Tetragonal CdSnSTe from first principles

CdSnSTe was built from PbSnSTe (I-4m2; itself made from PbS by substitution) by replacing Pb by Cd.

We optimised the atoms and lattice with plane-wave r2SCAN in VASP, keeping the symmetry. For comparison we relaxed it with PBEsol (GPAW) and the machine-learned potential PET-OMat-S.

Computing times, on virtual CPUs of a shared Intel Xeon server
Method | k-points | One run
r2SCAN (VASP) | 8×8×8 | not given
PBEsol (GPAW) | 8×8×8 | 2.4 min on 6 CPUs
PET-OMat-S | n/a | under 1 s on 1 CPU
One run is the wall time to compute the 8-atom cell from scratch, at fixed geometry with those k-points, plus any analysis of its bands, orbitals and charges, which differs between methods.

A machine-learned potential finds that this structure, once disturbed, distorts and gains at least 40 meV per atom. The formation energy's elemental references include the S8 molecule. Optical values are for the mean permittivity over polarisations, from direct transitions, broadened by 0.1 eV or more, and lack excitons, local fields and phonons. They have a k-mesh of their own (12×12×12), which can leave them a few per cent off. Free electrons have Gaussian fillings of 0.2 eV here, and an assumed damping of 0.1 eV. In tests on known metals, the reflectance of orange or red light was typically 5 points off, but up to 30 in coloured ones such as copper and gold. In tests on known crystals, the index and extinction at 193 nm were typically 0.1 off, and at times 0.6. The density of states is a broadened average over interpolated bands, and can be 20% or more from the value at the Fermi level itself.

The crystal is tetragonal (I-4m2). Its primitive cell in fractional coordinates:
a, b, c = 7.25, 7.25, 7.25 Å; α, β, γ = 131.28°, 131.28°, 71.37°
S 0 0 0
S 0.75 0.25 0.5
Sn 0.5173 0.0173 0.5
Sn 0.9827 0.4827 0.5
Te 0.5 0.5 0
Te 0.25 0.75 0.5
Cd 0.766 0.766 0
Cd 0.234 0.234 0

At 0 K, PET-OMat-S finds it unstable, with imaginary vibration at the zone centre (down to 95i cm⁻¹).

Formation energy (eV/atom): r2SCAN gives −0.376, PBEsol gives −0.329, PET-OMat-S gives −0.318
Volume per atom (Å³): r2SCAN gives 26.33, PBEsol gives 25.21, PET-OMat-S gives 26.97
Reflectance at 589 nm (%): r2SCAN gives 49.7, PBEsol gives 55.7
Refractive index at 589 nm: r2SCAN gives 3.76, PBEsol gives 3.63
Extinction coefficient at 193 nm: r2SCAN gives 1.68, PBEsol gives 1.86
Density of states at E_F (states/eV per atom): r2SCAN gives 0.17, PBEsol gives 0.21

It has no band gap in r2SCAN.